YAsSe2Te2 (P-6m2)

This crystal was modelled from ScVSe2Te2 (P-6m2; itself made from MoSe2 by substitution) by replacing V by P, then replacing P by As, then replacing Sc by Y.

VASP relaxed the cell in PBE+D3(BJ), with PBE PAW potentials (As, Se, Y_sv, Te), a 450 eV cutoff, Gaussian smearing of 0.1 eV.

Computing times, on virtual CPUs of a shared server
Method | k-points | One run
PBE+D3(BJ) (VASP) | 12×12×3 | 2.5 min on 2 CPUs
r2SCAN (VASP) | 12×12×3 | 8.7 min on 2 CPUs
One run is the wall time to compute the 6-atom cell from scratch, at fixed geometry with those k-points, plus any analysis of its bands, orbitals and charges, which differs between methods.

A machine-learned potential finds that this structure, once disturbed, distorts and gains at least 50 meV per atom. The density of states is a broadened average over interpolated bands, and can be 20% or more from the value at the Fermi level itself. In a related crystal, the density of states at E_F still moved on a denser k-mesh.

Property | PBE+D3(BJ)
Formation energy (eV/atom) | −0.546
Volume per atom (Å³) | 26.94
Density of states at E_F (states/eV per atom) | 0.62

It has no band gap in PBE+D3(BJ), and the states at the Fermi level are mainly Te p and Se p.

The crystal is hexagonal, P-6m2 (No. 187), with a = 4.025 Å, c = 11.520 Å. Its sites are Y 1f (2/3, 1/3, 1/2); As 1c (1/3, 2/3, 0); Se 2h (1/3, 2/3, 0.3581); Te 2i (2/3, 1/3, 0.1504).